Relaxed structures from a DFT study of Mo on Al's site in MgAl2O4 (Fd-3m)

They can include metastable forms and reference structures, such as a clean host or a free molecule. Learned potentials proposed many of the starting structures, and made any amorphous part.

A periodic cell (Al23Mg12MoO48, charge -1, net moment 2 μB), relaxed in DD-RSH-CAM:
84
Lattice="-8.0847 -4.0424 4.0424 -4.0424 4.0424 8.0847 -4.0424 8.0847 -4.0424" pbc="T T T"
Al -3.995 6.117 -1.979
Al -6.066 8.08 -2.013
O -5.939 6.182 -1.912
O -9.93 3.968 -0.139
O -4.173 6.206 -0.072
O -5.98 7.964 -0.103
Al -2.017 2.021 -0.005
Al -8.044 4.048 -0.039
Al -6.061 6.064 0
O -3.924 1.904 0.113
O -6.143 4.164 0.102
O -7.95 5.921 0.072
Mg -7.086 1.016 1.01
Mg -11.153 4.979 0.968
Mg -7.084 9.094 1.018
O -3.932 0.113 1.908
O -2.141 1.906 1.909
O -7.945 4.124 1.856
O -6.184 5.945 1.911
O -8.281 7.883 1.948
O -10.158 1.975 1.988
Al -4.04 2.021 2.021
Al -6.057 4.047 2.012
Al -8.128 6.01 1.979
Al -10.055 0.057 2.058
O -5.94 2.137 2.133
O -4.149 3.929 2.134
O -10.05 6.11 2.054
O -8.159 -0.117 2.172
O -12.263 3.961 2.186
Mg -5.052 -1.017 3.041
Mg -9.055 3.106 3.074
Mg -5.08 7.085 3.062
O -8.322 5.929 3.834
O -10.229 7.84 3.831
O -8.206 -1.932 3.92
O -4.156 2.139 3.929
O -5.944 3.93 3.928
O -9.961 -0.116 3.955
Al -8.082 0 4.042
Al -6.063 2.021 4.047
Al -4.041 4.044 4.044
Al -10.163 6.006 3.991
Mo -8.083 8.084 4.042
O -6.204 0.116 4.129
Al -12.164 4.037 4.08
O -7.96 1.932 4.164
O -10.278 4.117 4.181
O -12.068 5.904 4.173
O -5.935 8.329 4.253
O -7.843 10.24 4.251
Mg -11.113 1.017 5.043
Mg -7.084 5.072 5.036
Mg -11.086 9.085 5.022
O -8.006 0.117 5.912
O -3.924 4.153 5.947
O -10.219 5.944 5.944
Al -6.111 -0.056 6.027
O -6.176 1.895 5.953
O -12.026 4.156 5.984
Al -8.08 2.023 6.062
Al -10.118 4.046 6.069
Al -12.125 6.064 6.063
O -12.224 7.971 6.142
Al -14.132 8.081 6.058
O -7.884 8.286 6.137
O -9.992 2.137 6.185
O -8.198 3.932 6.179
O -14.031 6.183 6.183
O -5.946 6.19 6.174
Mg -9.08 -1.016 7.074
Mg -5.038 3.013 7.091
Mg -9.081 7.076 7.066
O -8.195 2.138 7.968
O -9.991 3.93 7.978
O -12.182 6.223 7.954
Al -10.104 2.021 8.085
Al -8.082 4.041 8.083
Al -14.087 6.122 8.135
O -10.217 0.113 8.191
O -12.013 1.904 8.201
O -6.179 4.155 8.199
O -10.216 1.906 9.984
Al -12.127 2.019 10.107

A periodic cell (Al23Mg12MoO48, charge -2, net moment 1 μB), relaxed in DD-RSH-CAM:
84
Lattice="-8.0847 -4.0424 4.0424 -4.0424 4.0424 8.0847 -4.0424 8.0847 -4.0424" pbc="T T T"
Al -3.996 6.141 -1.962
Al -6.079 8.092 -1.987
O -5.953 6.217 -1.879
O -9.887 3.996 -0.164
Al -8.023 4.054 -0.058
O -6.006 7.985 -0.06
Al -2.031 2.009 -0.017
Al -6.067 6.082 0.013
O -4.178 6.23 -0.046
O -3.933 1.905 0.104
O -6.125 4.163 0.101
O -7.938 5.905 0.055
Mg -11.194 4.903 0.934
Mg -7.091 1.017 1.008
Mg -7.139 9.088 1.117
O -7.934 4.123 1.846
O -8.369 7.809 1.83
O -3.944 0.118 1.91
O -2.154 1.909 1.91
O -6.182 5.946 1.911
Al -10.08 0.082 2.048
O -10.12 1.99 2.007
Al -4.047 2.021 2.024
Al -6.058 4.054 2.005
O -10.098 6.04 2.03
Al -8.157 6.007 1.968
O -5.944 2.136 2.129
O -4.149 3.926 2.137
O -8.177 -0.127 2.154
O -12.292 3.996 2.241
Mg -5.049 -1.025 3.057
Mg -9.056 3.134 3.071
Mg -5.107 7.105 3.069
O -8.33 5.948 3.798
O -10.298 7.808 3.758
O -8.228 -1.949 3.9
O -4.168 2.137 3.936
O -5.957 3.937 3.917
O -9.973 -0.127 3.951
Al -8.109 -0.002 4.019
Al -6.083 2.023 4.037
Al -10.16 6.006 3.97
Mo -8.147 8.199 3.981
O -6.248 0.111 4.09
O -7.984 1.937 4.144
Al -4.049 4.037 4.051
Al -12.185 4.054 4.105
O -10.282 4.122 4.194
O -12.073 5.904 4.19
O -5.961 8.353 4.256
O -7.786 10.427 4.342
Mg -11.12 1.017 5.036
Mg -7.112 5.086 5.015
Mg -11.009 9.088 4.988
O -8.037 0.111 5.879
O -6.219 1.9 5.909
O -3.932 4.144 5.943
O -10.217 5.946 5.945
Al -6.143 -0.098 5.984
Al -8.091 2.023 6.045
O -12.026 4.163 6.003
Al -14.115 8.091 6.049
Al -10.123 4.054 6.07
Al -12.115 6.082 6.061
O -12.188 7.985 6.122
O -9.999 2.136 6.184
O -8.21 3.937 6.171
O -14.007 6.217 6.175
O -5.97 6.191 6.158
O -7.872 8.354 6.167
Mg -9.059 7.105 7.021
Mg -9.07 -1.025 7.079
Mg -5.027 2.925 7.1
O -8.191 2.137 7.96
O -9.99 3.926 7.979
O -12.174 6.229 7.95
Al -10.104 2.021 8.081
Al -8.077 4.037 8.079
Al -14.09 6.141 8.133
O -10.217 0.118 8.184
O -12.024 1.905 8.194
O -6.185 4.145 8.196
O -10.218 1.909 9.974
Al -12.145 2.008 10.097

A periodic cell (Al23Mg12MoO48, charge -3), relaxed in DD-RSH-CAM:
84
Lattice="-8.0847 -4.0424 4.0424 -4.0424 4.0424 8.0847 -4.0424 8.0847 -4.0424" pbc="T T T"
Al -6.085 8.101 -1.957
Al -4.007 6.142 -1.946
O -5.96 6.247 -1.828
O -9.847 4.008 -0.183
Al -7.998 4.059 -0.074
Al -2.027 1.992 -0.02
Al -6.072 6.101 0.035
O -4.181 6.239 -0.019
O -6.023 8.004 -0.011
O -3.934 1.902 0.101
O -6.105 4.168 0.106
O -7.928 5.893 0.053
Mg -11.215 4.825 0.912
Mg -7.095 1.009 1.012
Mg -7.179 9.098 1.23
O -7.92 4.119 1.845
O -8.428 7.758 1.766
O -3.949 0.122 1.917
O -2.154 1.913 1.916
O -6.187 5.947 1.922
Al -10.088 0.085 2.038
O -10.096 1.989 2.022
Al -4.045 2.02 2.029
Al -6.052 4.06 2.002
O -10.105 5.955 2.019
Al -8.185 5.994 1.962
O -8.179 -0.145 2.148
O -5.943 2.14 2.12
O -4.144 3.925 2.14
O -12.312 4.009 2.28
Mg -5.043 -1.027 3.078
Mg -9.063 3.155 3.064
Mg -5.125 7.116 3.076
O -10.373 7.751 3.693
O -8.326 5.989 3.804
O -8.226 -1.966 3.9
O -9.975 -0.144 3.947
O -4.176 2.135 3.938
O -5.961 3.944 3.907
Al -10.167 5.992 3.944
Mo -8.204 8.31 3.941
Al -8.12 -0.008 4.006
Al -6.101 2.027 4.017
O -6.272 0.115 4.065
O -8.012 1.938 4.114
Al -4.046 4.027 4.061
Al -12.202 4.058 4.13
O -10.283 4.117 4.207
O -12.078 5.89 4.202
O -5.951 8.362 4.271
O -7.727 10.521 4.399
Mg -10.888 9.096 4.948
Mg -11.116 1.008 5.028
Mg -7.117 5.089 5.011
O -8.062 0.117 5.852
O -6.275 1.925 5.85
O -3.924 4.133 5.946
O -10.208 5.943 5.941
Al -6.15 -0.065 5.976
Al -8.109 2.026 6.026
O -12.021 4.166 6.024
Al -14.086 8.098 6.044
Al -10.126 4.058 6.076
Al -12.094 6.098 6.058
O -12.141 8 6.105
O -10.007 2.138 6.183
O -8.22 3.943 6.166
O -13.962 6.24 6.174
O -5.972 6.181 6.154
O -7.851 8.367 6.19
Mg -9.054 7.12 6.996
Mg -9.044 -1.024 7.085
Mg -5.023 2.793 7.113
O -12.147 6.236 7.948
O -8.188 2.134 7.951
O -9.987 3.923 7.984
Al -10.096 2.018 8.083
Al -8.067 4.027 8.081
Al -14.071 6.142 8.128
O -10.209 0.119 8.18
O -12.024 1.9 8.195
O -6.182 4.136 8.204
O -10.212 1.911 9.973
Al -12.146 1.99 10.1
